Relaxed structures: CaPt2B2C

One point defect at a time was put into CaPt2B2C: Pt-on-B antisite; C vacancy; Pt interstitial. The perfect cell has 30 atoms. Its lattice was held, and the atoms relaxed.

A neutral Pt-on-B antisite in CaPt2B2C (I4/mmm), 30-atom cell, relaxed in r2SCAN:
{"group": "I4", "cell": {"a": 8.547, "c": 10.61}, "sites": [["B", "2a", 0, 0, 0.7011], ["B", "8c", 0.1014, 0.2994, 0.27], ["B", "8c", 0.1051, 0.3068, 0.5436], ["C", "2a", 0, 0, 0.8372], ["C", "8c", 0.1078, 0.3083, 0.4067], ["Ca", "2a", 0, 0, 0.407], ["Ca", "8c", 0.1034, 0.3092, 0.9025], ["Pt", "2a", 0, 0, 0.0033], ["Pt", "4b", 0, 0.5, 0.1554], ["Pt", "8c", 0.0998, 0.7962, 0.1698], ["Pt", "8c", 0.1031, 0.7927, 0.6426]]}

A neutral Pt-on-B antisite in CaPt2B2C (I4/mmm), 30-atom cell, relaxed in PBEsol:
{"group": "I4", "cell": {"a": 8.496, "c": 10.588}, "sites": [["B", "2a", 0, 0, 0.7], ["B", "8c", 0.1018, 0.3001, 0.2694], ["B", "8c", 0.1056, 0.3074, 0.5444], ["C", "2a", 0, 0, 0.8368], ["C", "8c", 0.1079, 0.3081, 0.4068], ["Ca", "2a", 0, 0, 0.407], ["Ca", "8c", 0.1035, 0.3096, 0.9026], ["Pt", "2a", 0, 0, 0.003], ["Pt", "4b", 0, 0.5, 0.156], ["Pt", "8c", 0.0995, 0.7967, 0.1694], ["Pt", "8c", 0.1033, 0.7925, 0.6427]]}

A neutral C vacancy in CaPt2B2C (I4/mmm), 30-atom cell, relaxed in r2SCAN:
{"group": "I4/m", "cell": {"a": 8.547, "c": 10.61}, "sites": [["B", "4e", 0, 0, 0.1626], ["B", "16i", 0.0996, 0.2991, 0.3628], ["C", "8h", 0.0995, 0.2993, 0.5], ["Ca", "2b", 0, 0, 0.5], ["Ca", "8h", 0.1035, 0.3057, 0], ["Pt", "4d", 0, 0.5, 0.25], ["Pt", "16i", 0.0998, 0.7996, 0.2455]]}

A neutral C vacancy in CaPt2B2C (I4/mmm), 30-atom cell, relaxed in PBEsol:
{"group": "I4/m", "cell": {"a": 8.496, "c": 10.588}, "sites": [["B", "4e", 0, 0, 0.1586], ["B", "16i", 0.0991, 0.2986, 0.362], ["C", "8h", 0.0992, 0.2989, 0.5], ["Ca", "2b", 0, 0, 0.5], ["Ca", "8h", 0.1038, 0.3063, 0], ["Pt", "4d", 0, 0.5, 0.25], ["Pt", "16i", 0.0998, 0.7998, 0.2448]]}

A neutral Pt interstitial in CaPt2B2C (I4/mmm), 30-atom cell, relaxed in r2SCAN:
{"group": "C2/m", "cell": {"a": 12.087, "b": 10.61, "c": 8.547, "beta": 135.0}, "sites": [["B", "4g", 0, 0.1384, 0], ["B", "8j", 0.0898, 0.3623, 0.3957], ["B", "8j", 0.2112, 0.1389, 0.8158], ["C", "2a", 0, 0, 0], ["C", "4i", 0.0845, 0.5, 0.3847], ["C", "4i", 0.2216, 0, 0.8292], ["Ca", "2b", 0, 0.5, 0], ["Ca", "4i", 0.1392, 0, 0.3809], ["Ca", "4i", 0.1941, 0.5, 0.7967], ["Pt", "2c", 0, 0, 0.5], ["Pt", "4h", 0, 0.2498, 0.5], ["Pt", "8j", 0.0999, 0.2444, 0.8998], ["Pt", "8j", 0.1999, 0.2524, 0.3005]]}

A neutral Pt interstitial in CaPt2B2C (I4/mmm), 30-atom cell, relaxed in PBEsol:
31
Lattice="-5.6992 1.8997 -5.294 1.8997 5.6992 -5.294 5.6992 -1.8997 -5.294" pbc="T T T"
Pt -0.002 5.7 -13.317
Pt 1.902 3.795 -13.228
B 1.805 5.691 -12.088
Ca 0.034 0.047 -10.608
C 1.781 1.838 -10.608
Ca 3.723 3.2 -10.609
Ca 0 3.799 -10.609
C 1.706 5.674 -10.609
C -1.781 5.761 -10.608
B 1.848 1.827 -9.142
B -1.805 1.907 -9.131
B 5.699 1.9 -9.137
B 1.805 5.691 -9.131
B -1.848 5.772 -9.142
Pt 1.9 0 -7.956
Pt -1.902 3.804 -7.989
Pt 1.902 3.795 -7.989
Pt 0.002 1.899 -7.901
Pt 3.797 1.904 -7.935
Pt -0.002 5.7 -7.901
B 3.894 0.008 -6.794
B -3.852 3.727 -6.78
B 0 3.799 -6.787
B 3.852 3.872 -6.78
Pt 1.9 0 -5.313
C 3.993 0.025 -5.315
Ca -1.934 1.853 -5.315
Ca 1.977 2.499 -5.316
C 0 3.799 -5.315
Pt 1.9 0 -2.67
Pt 0.002 1.899 -2.729
